Trigonal SnSi11 from first principles

The starting structure is that of Si (Fd-3m), with 1/12 of the Si replaced by Sn in one ordered arrangement.

How was it computed?
PBEsol: plane-wave DFT, gave the structure
SevenNet-l3i5: machine-learned potential, relaxed for itself

Computing times, on virtual CPUs of a shared Intel Xeon (Granite Rapids) server
Method | k-points | One run
PBEsol | 9×9×2 | 73 s on 1 CPU
r2SCAN+SOC | 9×9×2 | 2.7 min on 4 CPUs
SevenNet-l3i5 | n/a | under 1 s on 1 CPU
One run is the wall time to compute the 12-atom cell from scratch, at fixed geometry with those k-points, plus any analysis of its bands, orbitals and charges, which differs between methods.

The hardness isn't simulated, but is estimated as 0.151 times the shear modulus, by Teter's empirical rule. In tests on known covalent crystals, that was typically within 20% of the measured hardness, and at times 50% off. It leaves out the hardening of real samples by alloying, dopants and other defects.

What does the calculation predict?
Property | Method and value
Formation energy (eV/atom) | PBEsol gives 0.056, SevenNet-l3i5 gives 0.066
Volume per atom (Å³) | PBEsol gives 21.06, SevenNet-l3i5 gives 21.53
Bulk modulus (GPa) | PBEsol gives 86, SevenNet-l3i5 gives 81
Vickers hardness estimate (GPa) | PBEsol gives 7.4, SevenNet-l3i5 gives 6.3

It has no band gap in PBEsol.

What is known of its stability?
At 0 K, PBEsol finds no imaginary vibration at the zone centre. In PBEsol it is unstable against its elements.

Where are the atoms?
data_SnSi11
_symmetry_space_group_name_H-M 'P3m1'
_symmetry_Int_Tables_number 156
_cell_length_a 3.9
_cell_length_b 3.9
_cell_length_c 19.189
_cell_angle_alpha 90
_cell_angle_beta 90
_cell_angle_gamma 120
loop_
_atom_site_label
_atom_site_fract_x
_atom_site_fract_y
_atom_site_fract_z
Si1 0.6667 0.3333 0.0708
Si2 0.3333 0.6667 0.3008
Si3 0 0 0.2616
Si4 0.6667 0.3333 0.4629
Si5 0.3333 0.6667 0.4235
Si6 0 0 0.6248
Si7 0.6667 0.3333 0.5855
Si8 0.3333 0.6667 0.7869
Si9 0 0 0.7475
Si10 0.6667 0.3333 0.9491
Si11 0.3333 0.6667 0.9096
Sn1 0 0 0.1269